Crystal record: TaNiGe2Si2 (F222)

This crystal was built from TiNiGe2Si2 (F222; itself made from TiSi2 by substitution) by replacing Ti by V, then replacing V by Ta.

How was it computed?
Structure relaxed by PBE in the program GPAW. Relaxed separately: the machine-learned potential PET-OMat-S and LDA (VASP).

Computing times, on virtual CPUs of a shared server
Method | k-points | One run
PBE (GPAW) | 10×10×10 | 4.3 min on 6 CPUs
LDA (VASP) | 10×10×10 | not given
r2SCAN (GPAW) | 10×10×10 | 9 min on 8 CPUs
PET-OMat-S | n/a | under 1 s on 1 CPU
One run is the wall time to compute the 6-atom cell from scratch, at fixed geometry with those k-points, plus any analysis of its bands, orbitals and charges, which differs between methods.

A machine-learned potential finds that this structure, once disturbed, distorts and gains at least 71 meV per atom. The density of states is a broadened average over interpolated bands, and can be 20% or more from the value at the Fermi level itself. The properties listed below are for a state with no moment on Ni.

Where are the atoms?
data_TaNiGe2Si2
_symmetry_space_group_name_H-M 'F222'
_symmetry_Int_Tables_number 22
_cell_length_a 4.718
_cell_length_b 8.166
_cell_length_c 9.331
_cell_angle_alpha 90
_cell_angle_beta 90
_cell_angle_gamma 90
loop_
_atom_site_label
_atom_site_fract_x
_atom_site_fract_y
_atom_site_fract_z
Si1 0.25 0.083 0.25
Ta1 0.25 0.25 0.75
Ni1 0 0 0.5
Ge1 0 0.1652 0

What is known of its stability?
At 0 K, PET-OMat-S finds it unstable, with imaginary vibration at the zone centre (down to 78i cm⁻¹). In PBE it is unstable against its elements.

What does the calculation predict?
Method | Formation energy (eV/atom) | Volume per atom (Å³) | Density of states at E_F (states/eV per atom)
PBE | 0.025 | 14.98 | 0.62
PET-OMat-S | 0.006 | 14.85 | n/a
LDA | −0.036 | 14.26 | 0.59

It has no band gap in PBE, and the states at the Fermi level are mainly Ni d and Ta d.